Relaxed structures: TaNbPd

In TaNbPd, every Pd atom was replaced by Ni or Pt. Each began in the structure of TaNbPd, and the atoms and the lattice relaxed within its symmetry.

TaNbPd (P4/nmm), relaxed in MS-B86bl (VASP):
{"group": "P4/nmm", "origin": 2, "cell": {"a": 3.284, "c": 9.327}, "sites": [["Nb", "2c", 0.25, 0.25, 0.4155], ["Pd", "2c", 0.25, 0.25, 0.085], ["Ta", "2c", 0.25, 0.25, 0.7668]]}

TaNbPd (P4/nmm), relaxed in LAK (VASP):
{"group": "P4/nmm", "origin": 2, "cell": {"a": 3.334, "c": 9.621}, "sites": [["Nb", "2c", 0.25, 0.25, 0.4159], ["Pd", "2c", 0.25, 0.25, 0.088], ["Ta", "2c", 0.25, 0.25, 0.7632]]}

TaNbNi (P4/nmm), relaxed in LAK (VASP):
{"group": "P4/nmm", "origin": 2, "cell": {"a": 3.253, "c": 9.208}, "sites": [["Nb", "2c", 0.25, 0.25, 0.4101], ["Ni", "2c", 0.25, 0.25, 0.074], ["Ta", "2c", 0.25, 0.25, 0.7837]]}

TaNbPt (P4/nmm), relaxed in PBEsol (VASP):
{"group": "P4/nmm", "origin": 2, "cell": {"a": 3.325, "c": 9.114}, "sites": [["Nb", "2c", 0.25, 0.25, 0.4179], ["Pt", "2c", 0.25, 0.25, 0.0878], ["Ta", "2c", 0.25, 0.25, 0.7691]]}

TaNbPt (P4/nmm), relaxed in MS-B86bl (VASP):
{"group": "P4/nmm", "origin": 2, "cell": {"a": 3.337, "c": 9.119}, "sites": [["Nb", "2c", 0.25, 0.25, 0.4174], ["Pt", "2c", 0.25, 0.25, 0.0869], ["Ta", "2c", 0.25, 0.25, 0.7705]]}

TaNbPt (P4/nmm), relaxed in LAK (VASP):
{"group": "P4/nmm", "origin": 2, "cell": {"a": 3.396, "c": 9.302}, "sites": [["Nb", "2c", 0.25, 0.25, 0.4188], ["Pt", "2c", 0.25, 0.25, 0.0925], ["Ta", "2c", 0.25, 0.25, 0.7699]]}

TaNbNi (P4/nmm), held on the lattice of TaNbPd, relaxed in r2SCAN (VASP):
{"group": "P4/nmm", "origin": 2, "cell": {"a": 3.291, "c": 9.39}, "sites": [["Nb", "2c", 0.25, 0.25, 0.4093], ["Ni", "2c", 0.25, 0.25, 0.0752], ["Ta", "2c", 0.25, 0.25, 0.7848]]}

TaNbNi (P4/nmm), held on the lattice of TaNbPd, relaxed in PBEsol (VASP):
{"group": "P4/nmm", "origin": 2, "cell": {"a": 3.27, "c": 9.281}, "sites": [["Nb", "2c", 0.25, 0.25, 0.4103], ["Ni", "2c", 0.25, 0.25, 0.0752], ["Ta", "2c", 0.25, 0.25, 0.7836]]}

TaNbNi (P4/nmm), held on the lattice of TaNbPd, relaxed in LAK (VASP):
{"group": "P4/nmm", "origin": 2, "cell": {"a": 3.334, "c": 9.622}, "sites": [["Nb", "2c", 0.25, 0.25, 0.4088], ["Ni", "2c", 0.25, 0.25, 0.0764], ["Ta", "2c", 0.25, 0.25, 0.7847]]}
